Relaxed structures: MgTaPt2

Superlattices of MgTaPt2 and MgTaAu2 were built with (001) interfaces. Each has n planes of Pt and then n of Au, and n was varied. Each stands free: its atoms and lattice relaxed, so the two kinds of layer share one in-plane lattice. The two pure crystals are given unstrained, in the same structure.

MgTaPt2 (P4/mmm), relaxed in OFR2 (VASP):
{"group": "P4/mmm", "cell": {"a": 2.863, "c": 7.638}, "sites": [["Mg", "1a", 0, 0, 0], ["Pt", "2h", 0.5, 0.5, 0.2473], ["Ta", "1b", 0, 0, 0.5]]}

MgTaPt2 (P4/mmm), relaxed in TPSS (VASP):
{"group": "P4/mmm", "cell": {"a": 2.882, "c": 7.697}, "sites": [["Mg", "1a", 0, 0, 0], ["Pt", "2h", 0.5, 0.5, 0.2488], ["Ta", "1b", 0, 0, 0.5]]}

MgTaPtAu (P4mm), 1 + 1 superlattice, relaxed in PBEsol (VASP):
{"group": "P4mm", "cell": {"a": 2.897, "c": 7.789}, "sites": [["Au", "1b", 0.5, 0.5, 0.2492], ["Mg", "1a", 0, 0, 0.9913], ["Pt", "1b", 0.5, 0.5, 0.7505], ["Ta", "1a", 0, 0, 0.5091]]}

MgTaPtAu (P4mm), 1 + 1 superlattice, relaxed in OFR2 (VASP):
{"group": "P4mm", "cell": {"a": 2.899, "c": 7.765}, "sites": [["Au", "1b", 0.5, 0.5, 0.2474], ["Mg", "1a", 0, 0, 0.9913], ["Pt", "1b", 0.5, 0.5, 0.7522], ["Ta", "1a", 0, 0, 0.509]]}

MgTaPtAu (P4mm), 1 + 1 superlattice, relaxed in TPSS (VASP):
{"group": "P4mm", "cell": {"a": 2.923, "c": 7.818}, "sites": [["Au", "1b", 0.5, 0.5, 0.2488], ["Mg", "1a", 0, 0, 0.9912], ["Pt", "1b", 0.5, 0.5, 0.751], ["Ta", "1a", 0, 0, 0.509]]}

MgTaPtAu (P4/mmm), 2 + 2 superlattice, relaxed in PBEsol (VASP):
{"group": "P4/mmm", "cell": {"a": 2.917, "c": 15.367}, "sites": [["Au", "2h", 0.5, 0.5, 0.1292], ["Mg", "2g", 0, 0, 0.257], ["Pt", "2h", 0.5, 0.5, 0.3778], ["Ta", "1a", 0, 0, 0], ["Ta", "1b", 0, 0, 0.5]]}

MgTaPtAu (P4/mmm), 2 + 2 superlattice, relaxed in OFR2 (VASP):
{"group": "P4/mmm", "cell": {"a": 2.918, "c": 15.339}, "sites": [["Au", "2h", 0.5, 0.5, 0.1302], ["Mg", "2g", 0, 0, 0.2572], ["Pt", "2h", 0.5, 0.5, 0.377], ["Ta", "1a", 0, 0, 0], ["Ta", "1b", 0, 0, 0.5]]}

MgTaPtAu (P4/mmm), 2 + 2 superlattice, relaxed in TPSS (VASP):
{"group": "P4/mmm", "cell": {"a": 2.945, "c": 15.411}, "sites": [["Au", "2h", 0.5, 0.5, 0.1296], ["Mg", "2g", 0, 0, 0.2573], ["Pt", "2h", 0.5, 0.5, 0.3778], ["Ta", "1a", 0, 0, 0], ["Ta", "1b", 0, 0, 0.5]]}

MgTaPtAu (P4mm), 3 + 3 superlattice, relaxed in r2SCAN (VASP):
{"group": "P4mm", "cell": {"a": 2.905, "c": 23.571}, "sites": [["Au", "1b", 0.5, 0.5, 0.0773], ["Au", "1b", 0.5, 0.5, 0.2508], ["Au", "1b", 0.5, 0.5, 0.4215], ["Mg", "1a", 0, 0, 0.3366], ["Mg", "1a", 0, 0, 0.6688], ["Mg", "1a", 0, 0, 0.9918], ["Pt", "1b", 0.5, 0.5, 0.5892], ["Pt", "1b", 0.5, 0.5, 0.7492], ["Pt", "1b", 0.5, 0.5, 0.9119], ["Ta", "1a", 0, 0, 0.1641], ["Ta", "1a", 0, 0, 0.5084], ["Ta", "1a", 0, 0, 0.8304]]}

MgTaPtAu (P4mm), 3 + 3 superlattice, relaxed in PBEsol (VASP):
{"group": "P4mm", "cell": {"a": 2.888, "c": 23.535}, "sites": [["Au", "1b", 0.5, 0.5, 0.0785], ["Au", "1b", 0.5, 0.5, 0.2502], ["Au", "1b", 0.5, 0.5, 0.4218], ["Mg", "1a", 0, 0, 0.3364], ["Mg", "1a", 0, 0, 0.6686], ["Mg", "1a", 0, 0, 0.9923], ["Pt", "1b", 0.5, 0.5, 0.5879], ["Pt", "1b", 0.5, 0.5, 0.7498], ["Pt", "1b", 0.5, 0.5, 0.9116], ["Ta", "1a", 0, 0, 0.1644], ["Ta", "1a", 0, 0, 0.5079], ["Ta", "1a", 0, 0, 0.8306]]}

MgTaPtAu (P4mm), 3 + 3 superlattice, relaxed in OFR2 (VASP):
{"group": "P4mm", "cell": {"a": 2.888, "c": 23.505}, "sites": [["Au", "1b", 0.5, 0.5, 0.0779], ["Au", "1b", 0.5, 0.5, 0.2505], ["Au", "1b", 0.5, 0.5, 0.4213], ["Mg", "1a", 0, 0, 0.3361], ["Mg", "1a", 0, 0, 0.6687], ["Mg", "1a", 0, 0, 0.9925], ["Pt", "1b", 0.5, 0.5, 0.5885], ["Pt", "1b", 0.5, 0.5, 0.7495], ["Pt", "1b", 0.5, 0.5, 0.9122], ["Ta", "1a", 0, 0, 0.1643], ["Ta", "1a", 0, 0, 0.5079], ["Ta", "1a", 0, 0, 0.8307]]}

MgTaPtAu (P4mm), 3 + 3 superlattice, relaxed in TPSS (VASP):
{"group": "P4mm", "cell": {"a": 2.909, "c": 23.701}, "sites": [["Au", "1b", 0.5, 0.5, 0.0783], ["Au", "1b", 0.5, 0.5, 0.2502], ["Au", "1b", 0.5, 0.5, 0.422], ["Mg", "1a", 0, 0, 0.3365], ["Mg", "1a", 0, 0, 0.6687], ["Mg", "1a", 0, 0, 0.992], ["Pt", "1b", 0.5, 0.5, 0.5882], ["Pt", "1b", 0.5, 0.5, 0.7498], ["Pt", "1b", 0.5, 0.5, 0.9115], ["Ta", "1a", 0, 0, 0.1643], ["Ta", "1a", 0, 0, 0.5081], ["Ta", "1a", 0, 0, 0.8305]]}

MgTaAu2 (P4/mmm), relaxed in PBEsol (VASP):
{"group": "P4/mmm", "cell": {"a": 2.987, "c": 7.647}, "sites": [["Au", "2h", 0.5, 0.5, 0.2492], ["Mg", "1a", 0, 0, 0], ["Ta", "1b", 0, 0, 0.5]]}

MgTaAu2 (P4/mmm), relaxed in OFR2 (VASP):
{"group": "P4/mmm", "cell": {"a": 2.986, "c": 7.641}, "sites": [["Au", "2h", 0.5, 0.5, 0.2477], ["Mg", "1a", 0, 0, 0], ["Ta", "1b", 0, 0, 0.5]]}

MgTaAu2 (P4/mmm), relaxed in TPSS (VASP):
{"group": "P4/mmm", "cell": {"a": 3.015, "c": 7.675}, "sites": [["Au", "2h", 0.5, 0.5, 0.2488], ["Mg", "1a", 0, 0, 0], ["Ta", "1b", 0, 0, 0.5]]}
